Computed properties of Cs2AuInI6 (Pmn21)

This crystal was derived from Cs2AuInBr6 (Pmn21; itself made from CsPbBr3 by substitution) by replacing Br by I.

VASP relaxed the cell in PBE, with PBE PAW potentials (In_d, I, Cs_sv, Au), a 450 eV cutoff, Gaussian smearing of 0.02 eV. That geometry also served for the hybrid HSE06@PBE (GPAW).

Computing times, on virtual CPUs of a shared server
Method | k-points | One run
PBE (VASP) | 5×2×1 | not given
r2SCAN+rVV10 (VASP) | 5×2×1 | not given
HSE06@PBE (GPAW) | 3×1×1 | 91 s on 8 CPUs
One run is the wall time to compute the 20-atom cell from scratch, at fixed geometry with those k-points, plus any analysis of its bands, orbitals and charges, which differs between methods.

A machine-learned potential finds that this structure, once disturbed, distorts and gains at least 62 meV per atom. Spin-orbit coupling is left out of the properties listed below, though the crystal holds I. The formation energy's elemental references include the I2 molecule.

The crystal is orthorhombic (Pmn21). Its primitive cell in POSCAR format:
Cs2AuInI6
1.0
4.6563 0 0
0 11.6113 0
0 0 17.2404
I In Cs Au
12 2 4 2
Direct
0.5 0.2726 0.4084
0 0.5286 0.2974
0.5 0.0526 0.9801
0.5 0.6088 0.49
0 0.9474 0.4801
0 0.7274 0.9084
0.5 0.4714 0.7974
0 0.0526 0.2212
0.5 0.6364 0.1061
0 0.3636 0.6061
0 0.3912 0.99
0.5 0.9474 0.7212
0.5 0.5691 0.9499
0 0.4309 0.4499
0.5 0.8205 0.3102
0.5 0.3075 0.1724
0 0.1795 0.8102
0 0.6925 0.6724
0 0.054 0.0643
0.5 0.946 0.5643

At 0 K, the machine-learned potential MACE-MPA-0 finds it unstable, with imaginary vibration at the zone centre (down to 38i cm⁻¹).

Method | Band gap (eV) | Formation energy (eV/atom) | Volume per atom (Å³) | Harmonic-mean electron mass (m_e)
PBE | 0.33 | −0.924 | 46.61 | 0.380
HSE06@PBE | 1.05 | n/a | n/a | n/a

In PBE the gap is direct; the valence edge is mainly I p and Au d; the conduction edge is mainly In s and I p.